Relaxed structures: Cd5S4Se

One point defect at a time was put into Cd5S4Se: S vacancy (site 1 of 4); O interstitial. The perfect cell has 30 atoms. Its lattice was held, and the atoms relaxed.

Cd5S4Se (R3m), relaxed in PBE:
{"group": "R3m", "cell": {"a": 4.227, "c": 51.825}, "sites": [["Cd", "3a", 0, 0, 0], ["Cd", "3a", 0, 0, 0.2022], ["Cd", "3a", 0, 0, 0.3989], ["Cd", "3a", 0, 0, 0.6011], ["Cd", "3a", 0, 0, 0.7977], ["S", "3a", 0, 0, 0.3494], ["S", "3a", 0, 0, 0.5515], ["S", "3a", 0, 0, 0.7483], ["S", "3a", 0, 0, 0.9505], ["Se", "3a", 0, 0, 0.1505]]}

A neutral S vacancy (site 1 of 4) in Cd5S4Se (R3m), 30-atom cell, relaxed in PBE:
29
Lattice="0 7.3216 0 6.3407 3.6608 0 -2.1136 -1.2203 -17.275" pbc="T T T"
Cd -1.908 -1.101 -16.742
S -0.105 2.495 -14.717
S 2.108 5.983 -14.717
Cd 4.28 4.449 -14.139
Cd -0.348 5.143 -14.139
Cd 1.647 0.951 -13.764
S 4.172 4.776 -11.497
S -0.119 4.886 -11.497
S 2.034 1.174 -11.296
Cd 2.01 3.687 -10.599
Cd 4.198 7.219 -10.599
Cd -0.122 -0.07 -10.443
Se 2.108 3.671 -7.88
Se 4.233 7.312 -7.88
Se 0.008 0.004 -7.776
Cd 4.211 2.431 -6.804
Cd 0.006 2.478 -6.774
Cd 2.149 6.087 -6.774
S 0.066 2.518 -4.196
S 4.282 2.472 -4.219
S 2.213 6.12 -4.196
Cd 2.161 1.247 -3.353
Cd 4.345 4.896 -3.299
Cd 0.072 4.975 -3.299
S 2.2 1.27 -0.777
S 4.444 4.9 -0.704
S 0.125 5.059 -0.704
Cd 2.244 3.732 -0.02
Cd 4.354 7.399 -0.02

A neutral O interstitial in Cd5S4Se (R3m), 30-atom cell, relaxed in PBE:
31
Lattice="0 7.3216 0 6.3407 3.6608 0 -2.1136 -1.2203 -17.275" pbc="T T T"
Cd 0.043 2.485 -17.219
Cd 2.173 6.116 -17.219
S 4.441 2.564 -14.759
S 0.129 2.545 -14.667
S 2.268 6.161 -14.667
Cd 2.322 1.341 -14.092
Cd 4.411 4.947 -13.791
Cd 0.149 5.007 -13.791
O 0.832 0.48 -11.719
S 2.217 1.28 -11.51
S -0.256 4.691 -11.269
S 3.935 4.755 -11.269
Cd 1.839 3.587 -10.41
Cd 4.026 7.12 -10.41
Cd -0.541 -0.312 -10.238
Se -0.099 -0.057 -7.678
Se 2.003 3.584 -7.741
Se 4.106 7.264 -7.741
Cd -0.121 2.413 -6.715
Cd 4.117 2.377 -6.708
Cd 2.029 6.01 -6.715
S -0.027 2.424 -4.168
S 4.207 2.429 -4.167
S 2.086 6.086 -4.168
Cd 2.098 1.212 -3.356
Cd -0.022 4.863 -3.341
Cd 4.2 4.871 -3.341
S 2.201 1.271 -0.806
S 0.047 4.912 -0.789
S 4.278 4.906 -0.789
Cd 0.09 0.052 -0.03
